Computed properties of VIr7 (Fm-3m)

The starting structure is a calculated one from the Alexandria database (agm002322968).

How was it computed?
Our DFT code relaxed the cell in r2SCAN, with our DFT code's soft PAW datasets, plane waves to 500 eV, Gaussian smearing of 0.1 eV. A copy was also relaxed with the hybrid HSE06 (our DFT code) and PBEsol (our DFT code).

Computing times, on virtual CPUs of a shared AMD EPYC server
Method | k-points | One run
r2SCAN (our DFT code) | 8×8×8 | 26 s on 1 CPU
PBEsol (our DFT code) | 8×8×8 | 16 s on 1 CPU
rSCAN (VASP) | 8×8×8 | not given
HSE06 (our DFT code) | 7×7×7 | 40 s on 6 CPUs
HSEsol (our DFT code) | 7×7×7 | 36 s on 6 CPUs
PBEsol+DMFT (w2dynamics) | 14×14×14 | not given
One run is the wall time to compute the 8-atom cell from scratch, at fixed geometry with those k-points, plus any analysis of its bands, orbitals and charges, which differs between methods. DMFT's k-points and times are for primitive cells, which can have fewer atoms, and one run covers its bands and all the iterations of its loop.

The resistivity is only the part that phonons cause in a perfect, ordered crystal, by the Boltzmann equation with harmonic phonons and no thermal expansion. In tests, half of 74 compounds measured 1.1 to 2 times r2SCAN's value, or 1.2 to 2.1 times PBEsol's, in part from their defects. A quarter measured more, carbides often several times as much, and a few about a third less than was computed. Spin-orbit coupling is left out, and can matter with Ir: in tests with Ta, W, Re, Ir and Pt, leaving it out put the resistivity 4 to 36% low. HSE06 tends to make a metal's bands too wide and its moments too large, so a GGA is often nearer to measurement.

Where are the atoms?
The crystal is cubic (Fm-3m). Its primitive cell in POSCAR format:
VIr7
1.0
0 3.8273 3.8273
3.8273 0 3.8273
3.8273 3.8273 0
V Ir
1 7
Direct
0 0 0
0.5 0.5 0.5
0.5 0 0
0.5 0 0.5
0 0.5 0.5
0 0.5 0
0.5 0.5 0
0 0 0.5

What does the calculation predict?
Formation energy (eV/atom): r2SCAN gives −0.250, HSE06 gives −0.264, PBEsol gives −0.233
Volume per atom (Å³): r2SCAN gives 14.02, HSE06 gives 13.80, PBEsol gives 13.86
Resistivity from phonons at 300 K (mean over directions), in μΩ cm: r2SCAN gives 9.02, PBEsol gives 8.33
Bulk modulus (GPa): HSE06 gives 383, PBEsol gives 371

It has no band gap in r2SCAN, and the states at the Fermi level are mainly Ir d. It has none in HSE06 or HSEsol either. Dynamical mean-field theory (PBEsol+DMFT in w2dynamics; U = 4.9 eV and J = 0.64 eV on V d) describes the paramagnet at 600 K. Such results depend on U and J. The paramagnet is a Fermi liquid. It has a mass enhancement of 1.1 and no large unscreened d moment.

What is known of its stability?
At 0 K, r2SCAN finds no imaginary vibration in a supercell of 64 atoms.